Crystal record: FePdNi4 (F-43m)

FePdNi4 was derived from MnPdNi4 (F-43m) by replacing Mn by Fe.

PBEsol: plane-wave DFT (our DFT code), gave the structure
HSE06: hybrid DFT (our DFT code), relaxed for itself
MACE-MPA-0: machine-learned potential, relaxed for itself
r2SCAN: meta-GGA DFT (our DFT code), relaxed for itself

Computing times, on virtual CPUs of a shared AMD EPYC server
Method | k-points | One run
PBEsol (our DFT code) | 9×9×9 | 44 s on 1 CPU
r2SCAN (our DFT code) | 9×9×9 | 40 s on 1 CPU
mBEEF (VASP) | 9×9×9 | not given
HSE06 (our DFT code) | 7×7×7 | 50 s on 8 CPUs
MACE-MPA-0 | n/a | under 1 s on 1 CPU
PBEsol+DMFT (w2dynamics) | 16×16×16 | not given
One run is the wall time to compute the 6-atom cell from scratch, at fixed geometry with those k-points, plus any analysis of its bands, orbitals and charges, which differs between methods. DMFT's k-points and times are for primitive cells, which can have fewer atoms, and one run covers its bands and all the iterations of its loop.

HSE06 tends to make a metal's bands too wide and its moments too large, so a GGA is often nearer to measurement. The density of states is a broadened average over interpolated bands, and can be 20% or more from the value at the Fermi level itself. The spins were started parallel, and another order may lie lower.

Property | PBEsol | HSE06 | MACE-MPA-0 | r2SCAN
Formation energy (eV/atom) | 0.060 | −0.046 | 0.032 | 0.029
Spin moment per atom (μB) | 0.90 | 1.06 | n/a | 1.00
Volume per atom (Å³) | 11.54 | 12.05 | 12.36 | 11.76
Bulk modulus (GPa) | 206 | n/a | 196 | 196
Density of states at E_F (states/eV per atom) | 1.17 | 0.30 | n/a | 0.98
Shear modulus (GPa) | 96 | n/a | 81 | 89
Debye temperature from elasticity (K) | 467 | n/a | 435 | 450

It has no band gap in PBEsol, and the states at the Fermi level are mainly Ni d. It has none in HSE06 either. Dynamical mean-field theory (PBEsol+DMFT in w2dynamics; U = 6.6 eV and J = 0.82 eV on Fe d; U = 8.5 eV and J = 0.93 eV on Ni d; U = 5.1 eV and J = 0.7 eV on Pd d) describes the paramagnet at 600 K. Such results depend on U and J. The paramagnet is a bad metal, in which d electrons of Fe scatter too strongly to form quasiparticles, so it has no mass enhancement. It has unscreened d moments of up to 2.8 μB.

At 0 K, PBEsol finds no imaginary vibration at the zone centre. In PBEsol it is unstable against its elements.

The crystal is cubic (F-43m). Its primitive cell in JSON:
{"lattice_angstrom": [[0.0, 3.2589, 3.2589], [3.2589, 0.0, 3.2589], [3.2589, 3.2589, 0.0]], "species": ["Fe", "Ni", "Ni", "Ni", "Ni", "Pd"], "fractional": [[0.0, 0.0, 0.0], [0.375, 0.8751, 0.375], [0.375, 0.375, 0.8751], [0.375, 0.375, 0.375], [0.8751, 0.375, 0.375], [0.75, 0.75, 0.75]]}